Relaxed structures: NiSeO3

One point defect at a time was put into NiSeO3: O vacancy (3-fold site); Ni vacancy; Se vacancy. The perfect cell has 40 atoms. Its lattice was held, and the atoms relaxed.

NiSeO3 (Pnma), spin-polarized, not the ground state, relaxed in r2SCAN+rVV10:
{"group": "Pnma", "cell": {"a": 5.863, "b": 7.468, "c": 4.918}, "sites": [["Ni", "4a", 0, 0, 0], ["O", "4c", 0.0711, 0.25, 0.8257], ["O", "8d", 0.183, 0.0737, 0.3606], ["Se", "4c", 0.0187, 0.25, 0.4799]]}

A neutral Ni vacancy in NiSeO3 (Pnma), 40-atom cell, spin-polarized, not the ground state, relaxed in HSE06:
{"group": "P-1", "cell": {"a": 7.703, "b": 7.703, "c": 9.022, "alpha": 110.64, "beta": 110.64, "gamma": 100.03}, "sites": [["Ni", "1c", 0, 0.5, 0], ["Ni", "1d", 0.5, 0, 0], ["Ni", "1e", 0.5, 0.5, 0], ["Ni", "2i", 0.2516, 0.7524, 0.5031], ["Ni", "2i", 0.2539, 0.2524, 0.5044], ["O", "2i", 0.0169, 0.2015, 0.575], ["O", "2i", 0.0559, 0.6938, 0.9256], ["O", "2i", 0.0923, 0.0058, 0.2719], ["O", "2i", 0.1203, 0.4408, 0.4176], ["O", "2i", 0.1718, 0.3698, 0.9249], ["O", "2i", 0.2522, 0.8239, 0.7637], ["O", "2i", 0.255, 0.6766, 0.2524], ["O", "2i", 0.3368, 0.1187, 0.0696], ["O", "2i", 0.3801, 0.059, 0.5813], ["O", "2i", 0.4371, 0.4995, 0.7528], ["O", "2i", 0.4518, 0.7659, 0.0759], ["O", "2i", 0.4839, 0.2996, 0.4193], ["Se", "2i", 0.1071, 0.1397, 0.7468], ["Se", "2i", 0.1078, 0.6118, 0.7481], ["Se", "2i", 0.3727, 0.3335, 0.2362], ["Se", "2i", 0.3923, 0.8719, 0.2467]]}

A neutral Ni vacancy in NiSeO3 (Pnma), 40-atom cell, spin-polarized, not the ground state, relaxed in PBEsol:
{"group": "P-1", "cell": {"a": 7.637, "b": 7.637, "c": 8.869, "alpha": 110.93, "beta": 110.93, "gamma": 99.8}, "sites": [["Ni", "1c", 0, 0.5, 0], ["Ni", "1d", 0.5, 0, 0], ["Ni", "1e", 0.5, 0.5, 0], ["Ni", "2i", 0.2517, 0.7514, 0.5051], ["Ni", "2i", 0.255, 0.2523, 0.5048], ["O", "2i", 0.0162, 0.1995, 0.5678], ["O", "2i", 0.0554, 0.7019, 0.9299], ["O", "2i", 0.0907, 0.0069, 0.2678], ["O", "2i", 0.1261, 0.4442, 0.4248], ["O", "2i", 0.188, 0.3725, 0.929], ["O", "2i", 0.248, 0.6721, 0.2526], ["O", "2i", 0.2569, 0.8257, 0.759], ["O", "2i", 0.3268, 0.1133, 0.0647], ["O", "2i", 0.3774, 0.0554, 0.5755], ["O", "2i", 0.4309, 0.4967, 0.7507], ["O", "2i", 0.4489, 0.7614, 0.0712], ["O", "2i", 0.4842, 0.2988, 0.4255], ["Se", "2i", 0.1096, 0.6082, 0.7481], ["Se", "2i", 0.1152, 0.1324, 0.7452], ["Se", "2i", 0.3672, 0.3369, 0.2359], ["Se", "2i", 0.3864, 0.8752, 0.2462]]}

A neutral Ni vacancy in NiSeO3 (Pnma), 40-atom cell, spin-polarized, not the ground state, relaxed in r2SCAN:
{"group": "P-1", "cell": {"a": 7.687, "b": 7.687, "c": 8.989, "alpha": 110.62, "beta": 110.62, "gamma": 100.17}, "sites": [["Ni", "1c", 0, 0.5, 0], ["Ni", "1d", 0.5, 0, 0], ["Ni", "1e", 0.5, 0.5, 0], ["Ni", "2i", 0.2517, 0.752, 0.5039], ["Ni", "2i", 0.2544, 0.2529, 0.5049], ["O", "2i", 0.0164, 0.2007, 0.5728], ["O", "2i", 0.0553, 0.6986, 0.9266], ["O", "2i", 0.0908, 0.0076, 0.2697], ["O", "2i", 0.1238, 0.442, 0.4211], ["O", "2i", 0.1779, 0.3719, 0.9269], ["O", "2i", 0.2524, 0.6754, 0.253], ["O", "2i", 0.2533, 0.8247, 0.7602], ["O", "2i", 0.3327, 0.1169, 0.0681], ["O", "2i", 0.3781, 0.058, 0.5787], ["O", "2i", 0.4354, 0.4977, 0.7523], ["O", "2i", 0.4515, 0.765, 0.0743], ["O", "2i", 0.4842, 0.2997, 0.4221], ["Se", "2i", 0.1068, 0.6119, 0.7474], ["Se", "2i", 0.1097, 0.1384, 0.7469], ["Se", "2i", 0.3709, 0.3338, 0.2364], ["Se", "2i", 0.3919, 0.873, 0.2472]]}

A neutral Se vacancy in NiSeO3 (Pnma), 40-atom cell, spin-polarized, not the ground state, relaxed in HSE06:
39
Lattice="-5.9022 0 -4.9495 5.9022 0 -4.9495 0 -7.5434 -4.9495" pbc="T T T"
Ni -0.006 -7.454 -14.775
O 1.2 -6.761 -13.262
Ni -2.907 -7.542 -12.371
O -2.472 -5.658 -11.476
O 0.307 -5.658 -10.532
Ni -0.007 -7.485 -9.919
Ni -0.007 -3.83 -9.919
Se -2.806 -5.658 -9.817
Se 3.067 -5.658 -9.803
O -1.913 -6.97 -9.189
O 4.011 -6.95 -9.195
O 4.011 -4.365 -9.195
O -1.913 -4.345 -9.189
O -0.412 -1.865 -9.012
O -4.703 -4.555 -8.313
O 2.515 -1.884 -8.317
O 1.105 -6.975 -8.071
O 1.105 -4.34 -8.071
Se 0.152 -5.658 -7.53
Ni -2.986 -7.499 -7.43
Ni -2.986 -3.816 -7.43
Ni 2.995 -3.773 -7.421
Se -0.146 -1.923 -7.32
O 4.872 -3.206 -6.761
O -1.03 -0.566 -6.761
O -1.124 -3.209 -6.745
O -2.518 -5.658 -6.535
O 0.416 -5.658 -5.834
O -4.038 -3.209 -5.663
O 1.864 -0.563 -5.663
O 1.866 -3.198 -5.621
O -4.036 -0.574 -5.621
Se -3.097 -1.893 -5.054
Se 2.806 -1.879 -5.054
Ni -0.006 -3.861 -4.876
O -0.412 -1.907 -4.062
O 2.515 -1.888 -3.368
Se -0.146 -1.849 -2.37
O -1.124 -0.562 -1.796

A neutral Se vacancy in NiSeO3 (Pnma), 40-atom cell, spin-polarized, not the ground state, relaxed in r2SCAN:
39
Lattice="-5.8962 0 -4.9326 5.8962 0 -4.9326 0 -7.5144 -4.9326" pbc="T T T"
Ni 0.093 -7.423 -14.597
O 1.211 -6.92 -13.184
Ni 2.833 -7.482 -12.376
Ni -2.896 -7.497 -12.333
O -2.46 -5.636 -11.481
O 0.311 -5.636 -10.497
Ni -0.011 -7.397 -9.901
Ni -0.011 -3.875 -9.901
Se -2.822 -5.636 -9.803
Se 3.102 -5.636 -9.77
O -1.906 -6.958 -9.173
O 4.066 -6.943 -9.168
O -1.906 -4.314 -9.173
O 4.066 -4.328 -9.168
O -0.394 -1.844 -9.007
O -4.685 -4.352 -8.251
O 2.521 -1.913 -8.281
O 1.092 -6.958 -8.034
O 1.092 -4.313 -8.034
Se 0.13 -5.636 -7.471
Ni -3.063 -3.79 -7.443
Ni 3 -3.775 -7.401
Se -0.172 -1.932 -7.288
O -1.196 -3.215 -6.773
O 4.85 -3.205 -6.719
O -1.047 -0.552 -6.719
O -2.54 -5.636 -6.547
O 0.417 -5.636 -5.753
O -4.037 -3.235 -5.65
O 1.862 -3.171 -5.627
O -4.035 -0.586 -5.627
O 1.859 -0.522 -5.65
Se -3.078 -1.907 -5.049
Se 2.818 -1.85 -5.049
Ni 0.093 -3.848 -4.732
O -0.394 -1.913 -4.074
O 2.521 -1.844 -3.349
Se -0.172 -1.825 -2.356
O -1.196 -0.542 -1.841

A neutral Se vacancy in NiSeO3 (Pnma), 40-atom cell, spin-polarized, not the ground state, relaxed in r2SCAN+rVV10:
39
Lattice="-5.8632 0 -4.9181 5.8632 0 -4.9181 0 -7.4681 -4.9181" pbc="T T T"
Ni 0.079 -7.38 -14.568
O 1.19 -6.871 -13.143
Ni -2.879 -7.452 -12.296
Ni 2.815 -7.432 -12.336
O -2.439 -5.601 -11.45
O 0.306 -5.601 -10.48
Ni -0.01 -7.355 -9.872
Ni -0.01 -3.847 -9.872
Se -2.818 -5.601 -9.776
Se 3.064 -5.601 -9.741
O -1.899 -6.92 -9.141
O 4.032 -6.905 -9.138
O -1.899 -4.282 -9.141
O 4.032 -4.297 -9.138
O -0.392 -1.846 -8.984
O 2.511 -1.895 -8.252
O -4.673 -4.331 -8.225
O 1.082 -6.921 -8.018
O 1.082 -4.281 -8.018
Se 0.114 -5.601 -7.454
Ni -3.048 -3.771 -7.418
Ni 2.984 -3.75 -7.378
Se -0.15 -1.924 -7.266
O -1.171 -3.207 -6.734
O 4.83 -3.187 -6.701
O -1.033 -0.548 -6.701
O -2.528 -5.601 -6.53
O 0.411 -5.601 -5.74
O -4.011 -3.216 -5.633
O 1.855 -3.16 -5.614
O -4.008 -0.574 -5.614
O 1.852 -0.518 -5.633
Se -3.047 -1.891 -5.032
Se 2.817 -1.843 -5.032
Ni 0.079 -3.822 -4.732
O -0.392 -1.888 -4.066
O 2.511 -1.839 -3.334
Se -0.15 -1.81 -2.348
O -1.171 -0.527 -1.815
